Relaxed structures: NiAu2

In NiAu2, every Au atom was replaced by Cu or Pt. Each began in the structure of NiAu2, and the atoms and the lattice relaxed within its symmetry.

NiCu2 (Cmmm), relaxed in r2SCAN (VASP):
{"group": "Cmmm", "cell": {"a": 3.562, "b": 10.591, "c": 3.521}, "sites": [["Cu", "2a", 0, 0, 0], ["Cu", "2c", 0, 0.5, 0.5], ["Cu", "4j", 0, 0.1677, 0.5], ["Ni", "4i", 0, 0.3319, 0]]}

NiCu2 (Cmmm), relaxed in PBEsol (VASP):
{"group": "Cmmm", "cell": {"a": 3.545, "b": 10.557, "c": 3.515}, "sites": [["Cu", "2a", 0, 0, 0], ["Cu", "2c", 0, 0.5, 0.5], ["Cu", "4j", 0, 0.1677, 0.5], ["Ni", "4i", 0, 0.3319, 0]]}

NiPt2 (Cmmm), spin-polarized, relaxed in r2SCAN (VASP) (doubtful: two programs disagree under PBEsol):
{"group": "Cmmm", "cell": {"a": 3.851, "b": 11.544, "c": 3.772}, "sites": [["Ni", "4i", 0, 0.3307, 0], ["Pt", "2a", 0, 0, 0], ["Pt", "2c", 0, 0.5, 0.5], ["Pt", "4j", 0, 0.1707, 0.5]]}

NiPt2 (Cmmm), spin-polarized, relaxed in PBEsol (VASP) (doubtful: two programs disagree under PBEsol):
{"group": "Cmmm", "cell": {"a": 3.828, "b": 11.392, "c": 3.746}, "sites": [["Ni", "4i", 0, 0.33, 0], ["Pt", "2a", 0, 0, 0], ["Pt", "2c", 0, 0.5, 0.5], ["Pt", "4j", 0, 0.1703, 0.5]]}

NiCu2 (Cmmm), held on the lattice of NiAu2, relaxed in r2SCAN (VASP) (doubtful: two programs disagree under PBEsol):
{"group": "Cmmm", "cell": {"a": 4.092, "b": 12.183, "c": 3.672}, "sites": [["Cu", "2a", 0, 0, 0], ["Cu", "2c", 0, 0.5, 0.5], ["Cu", "4j", 0, 0.1723, 0.5], ["Ni", "4i", 0, 0.3267, 0]]}

NiCu2 (Cmmm), held on the lattice of NiAu2, relaxed in PBEsol (VASP) (doubtful: two programs disagree under PBEsol):
{"group": "Cmmm", "cell": {"a": 3.972, "b": 11.845, "c": 3.785}, "sites": [["Cu", "2a", 0, 0, 0], ["Cu", "2c", 0, 0.5, 0.5], ["Cu", "4j", 0, 0.1709, 0.5], ["Ni", "4i", 0, 0.3272, 0]]}
